Relaxed structures: Sc3GeN2

Hydrostatic pressure was applied to Sc3GeN2. The atoms and the lattice relaxed at each pressure.

Sc3GeN2 (P63/mmc), relaxed in PBEsol (VASP):
{"group": "P6_3/mmc", "cell": {"a": 3.193, "c": 18.655}, "sites": [["Ge", "2b", 0, 0, 0.25], ["N", "4f", "1/3", "2/3", 0.5711], ["Sc", "2a", 0, 0, 0], ["Sc", "4f", "1/3", "2/3", 0.1327]]}

Sc3GeN2 (P63/mmc), at 1.5 GPa, relaxed in r2SCAN (VASP):
{"group": "P6_3/mmc", "cell": {"a": 3.216, "c": 18.659}, "sites": [["Ge", "2b", 0, 0, 0.25], ["N", "4f", "1/3", "2/3", 0.5714], ["Sc", "2a", 0, 0, 0], ["Sc", "4f", "1/3", "2/3", 0.1337]]}

Sc3GeN2 (P63/mmc), at 1.5 GPa, relaxed in PBEsol (VASP):
{"group": "P6_3/mmc", "cell": {"a": 3.182, "c": 18.595}, "sites": [["Ge", "2b", 0, 0, 0.25], ["N", "4f", "1/3", "2/3", 0.5712], ["Sc", "2a", 0, 0, 0], ["Sc", "4f", "1/3", "2/3", 0.1329]]}

Sc3GeN2 (P63/mmc), at 3 GPa, relaxed in r2SCAN (VASP):
{"group": "P6_3/mmc", "cell": {"a": 3.206, "c": 18.602}, "sites": [["Ge", "2b", 0, 0, 0.25], ["N", "4f", "1/3", "2/3", 0.5714], ["Sc", "2a", 0, 0, 0], ["Sc", "4f", "1/3", "2/3", 0.1339]]}

Sc3GeN2 (P63/mmc), at 3 GPa, relaxed in PBEsol (VASP):
{"group": "P6_3/mmc", "cell": {"a": 3.172, "c": 18.538}, "sites": [["Ge", "2b", 0, 0, 0.25], ["N", "4f", "1/3", "2/3", 0.5712], ["Sc", "2a", 0, 0, 0], ["Sc", "4f", "1/3", "2/3", 0.1331]]}

Sc3GeN2 (P63/mmc), at 6 GPa, relaxed in r2SCAN (VASP):
{"group": "P6_3/mmc", "cell": {"a": 3.187, "c": 18.495}, "sites": [["Ge", "2b", 0, 0, 0.25], ["N", "4f", "1/3", "2/3", 0.5715], ["Sc", "2a", 0, 0, 0], ["Sc", "4f", "1/3", "2/3", 0.1342]]}

Sc3GeN2 (P63/mmc), at 6 GPa, relaxed in PBEsol (VASP):
{"group": "P6_3/mmc", "cell": {"a": 3.154, "c": 18.428}, "sites": [["Ge", "2b", 0, 0, 0.25], ["N", "4f", "1/3", "2/3", 0.5713], ["Sc", "2a", 0, 0, 0], ["Sc", "4f", "1/3", "2/3", 0.1335]]}
